Crystal record: LuSc2Co3C6 (C2)

LuSc2Co3C6 was derived from ScCoC2 (Amm2) by replacing 33.3% of the Sc by Lu in an ordered pattern.

We optimised the atoms and lattice with plane-wave r2SCAN, keeping the symmetry. For comparison we relaxed it with the hybrid HSE06 and PBEsol.

Computing times, on virtual CPUs of a shared AMD EPYC server
Method | k-points | One run
r2SCAN | 7×7×6 | 2.1 min on 1 CPU
PBEsol | 7×7×6 | 91 s on 1 CPU
r2SCAN+rVV10 | 7×7×6 | 79 s on 1 CPU
HSE06 | 7×7×6 | 1.9 min on 6 CPUs
One run is the wall time to compute the 12-atom cell from scratch, at fixed geometry with those k-points, plus any analysis of its bands, orbitals and charges, which differs between methods.

The properties listed below are for a state with no moment on Co. The formation energy's elemental references include diamond-cubic C. HSE06 tends to make a metal's bands too wide and its moments too large, so a GGA is often nearer to measurement. The density of states is a broadened average over interpolated bands, and can be 20% or more from the value at the Fermi level itself.

data_LuSc2Co3C6
_symmetry_space_group_name_H-M 'C2'
_symmetry_Int_Tables_number 5
_cell_length_a 7.984
_cell_length_b 5.837
_cell_length_c 5.531
_cell_angle_alpha 90
_cell_angle_beta 93.09
_cell_angle_gamma 90
loop_
_atom_site_label
_atom_site_fract_x
_atom_site_fract_y
_atom_site_fract_z
C1 0.2814 0.8057 0.0642
C2 0.4471 0.3048 0.3989
C3 0.1169 0.3068 0.7277
Lu1 0 0.9997 0
Sc1 0.1656 0.499 0.3342
Co1 0.3313 0.1176 0.17
Co2 0 0.1196 0.5

Property | r2SCAN | HSE06 | PBEsol
Formation energy (eV/atom) | −0.426 | −0.262 | −0.405
Volume per atom (Å³) | 10.73 | 10.64 | 10.50
Bulk modulus (GPa) | n/a | n/a | 194
Density of states within 0.4 eV of E_F (states/eV per atom) | 0.40 | 0.21 | 0.43
Shear modulus (GPa) | n/a | n/a | 106
Debye temperature from elasticity (K) | n/a | n/a | 599

It has no band gap in r2SCAN. It has none in HSE06 either.

At 0 K, r2SCAN finds no imaginary vibration at the zone centre, though the machine-learned potential MACE-MPA-0 finds a vibration that is very soft or unstable. Its r2SCAN energy of mixing from ScCoC2 and LuCoC2 in the Amm2 structure is +7 meV/atom.